Relaxed structures: CaCl4

In CaCl4, a fraction x of the Cl atoms was replaced by Br. Every composition used one cell of 10 atoms with 8 of these sites, and the atoms and the lattice relaxed.

CaCl4 (P-1), relaxed in optB88-vdW (CP2K):
{"group": "P-1", "cell": {"a": 5.182, "b": 7.433, "c": 7.532, "alpha": 69.73, "beta": 85.47, "gamma": 70.72}, "sites": [["Ca", "2i", 0.147, 0.682, 0.1071], ["Cl", "2i", 0.1076, 0.1623, 0.5977], ["Cl", "2i", 0.2184, 0.0087, 0.165], ["Cl", "2i", 0.2813, 0.4755, 0.8513], ["Cl", "2i", 0.3823, 0.3103, 0.4247]]}

Ca2BrCl7 (P1), relaxed in PBEsol (our DFT code) (doubtful: two programs disagree under PBEsol):
10
Lattice="5.2319 -0.0302 0.0498 -2.6176 7.1161 0.1362 -0.9347 -2.8112 7.0757" pbc="T T T"
Ca -0.076 2.041 0.888
Cl 2.534 2.871 1.026
Cl 1.454 6.624 1.338
Cl 0.691 0.081 2.837
Cl -0.556 3.614 3.103
Cl 2.252 0.619 4.168
Cl 1.133 4.178 4.446
Br 0.362 -2.264 5.823
Cl -1.002 1.367 6.213
Ca 1.606 2.241 6.466

Ca2BrCl7 (P1), relaxed in optB88-vdW (CP2K):
10
Lattice="5.2374 -0.0424 0.1099 -2.6356 7.116 0.164 -0.8462 -2.7473 7.0122" pbc="T T T"
Ca -0.103 2.015 0.923
Cl 2.519 2.915 1.173
Cl 1.333 6.586 1.383
Cl 0.683 0.037 2.857
Cl -0.531 3.712 3.113
Cl 2.324 0.611 4.142
Cl 1.219 4.273 4.438
Br 0.54 -2.198 5.834
Cl -0.904 1.374 6.111
Ca 1.698 2.306 6.458

CaBr2Cl2 (P-1), relaxed in PBEsol (our DFT code):
{"group": "P-1", "cell": {"a": 5.556, "b": 7.544, "c": 8.11, "alpha": 65.1, "beta": 86.17, "gamma": 69.56}, "sites": [["Br", "2i", 0.104, 0.1586, 0.6198], ["Br", "2i", 0.28, 0.4757, 0.8582], ["Ca", "2i", 0.154, 0.664, 0.1122], ["Cl", "2i", 0.1955, 0.9927, 0.1623], ["Cl", "2i", 0.3776, 0.3033, 0.4305]]}

CaBr2Cl2 (P-1), relaxed in optB88-vdW (CP2K):
{"group": "P-1", "cell": {"a": 5.597, "b": 7.538, "c": 7.907, "alpha": 67.26, "beta": 87.43, "gamma": 69.83}, "sites": [["Br", "2i", 0.109, 0.148, 0.6148], ["Br", "2i", 0.2757, 0.4763, 0.8505], ["Ca", "2i", 0.1583, 0.6684, 0.1167], ["Cl", "2i", 0.2025, 0.0059, 0.162], ["Cl", "2i", 0.3862, 0.3033, 0.4325]]}

Ca2Br7Cl (P1), relaxed in PBEsol (our DFT code):
10
Lattice="5.5063 -0.0044 0.0445 -2.7176 7.3931 0.2257 -1.0108 -2.8482 7.2885" pbc="T T T"
Ca 0.037 2.023 0.826
Br 2.808 3.125 1.247
Br 1.41 6.893 1.43
Br 0.609 0.059 2.947
Br -0.692 3.782 3.169
Br 2.453 0.678 4.437
Cl 1.035 4.359 4.568
Br 0.353 -2.315 6.105
Br -0.925 1.528 6.435
Ca 1.801 2.571 6.631

Ca2Br7Cl (P1), relaxed in optB88-vdW (CP2K):
10
Lattice="5.5769 -0.0285 0.1344 -2.7801 7.3997 0.2041 -0.8913 -2.8205 7.2947" pbc="T T T"
Ca -0.001 2.044 0.895
Br 2.799 3.122 1.329
Br 1.321 6.857 1.424
Br 0.593 -0.008 2.951
Br -0.611 3.869 3.262
Br 2.548 0.626 4.433
Cl 1.223 4.452 4.667
Br 0.535 -2.272 6.156
Br -0.823 1.516 6.387
Ca 1.942 2.548 6.663

CaBr4 (P-1), relaxed in r2SCAN (our DFT code):
{"group": "P-1", "cell": {"a": 5.633, "b": 7.916, "c": 8.169, "alpha": 69.33, "beta": 85.54, "gamma": 69.8}, "sites": [["Br", "2i", 0.099, 0.1628, 0.6096], ["Br", "2i", 0.2099, 0.005, 0.1632], ["Br", "2i", 0.2847, 0.4666, 0.8621], ["Br", "2i", 0.3807, 0.3157, 0.4211], ["Ca", "2i", 0.1473, 0.6725, 0.1093]]}

CaBr4 (P-1), relaxed in PBEsol (our DFT code):
{"group": "P-1", "cell": {"a": 5.56, "b": 7.834, "c": 8.037, "alpha": 68.85, "beta": 85.01, "gamma": 70.05}, "sites": [["Br", "2i", 0.0976, 0.1618, 0.6109], ["Br", "2i", 0.2167, 0.0059, 0.1605], ["Br", "2i", 0.2836, 0.4694, 0.8593], ["Br", "2i", 0.3862, 0.3173, 0.4179], ["Ca", "2i", 0.1487, 0.6741, 0.1093]]}

CaBr4 (P-1), relaxed in optB88-vdW (CP2K):
{"group": "P-1", "cell": {"a": 5.624, "b": 7.875, "c": 8.004, "alpha": 70.11, "beta": 86.23, "gamma": 69.8}, "sites": [["Br", "2i", 0.094, 0.1537, 0.6097], ["Br", "2i", 0.2286, 0.012, 0.1558], ["Br", "2i", 0.2774, 0.4736, 0.8545], ["Br", "2i", 0.3909, 0.3119, 0.4224], ["Ca", "2i", 0.1527, 0.6736, 0.1145]]}
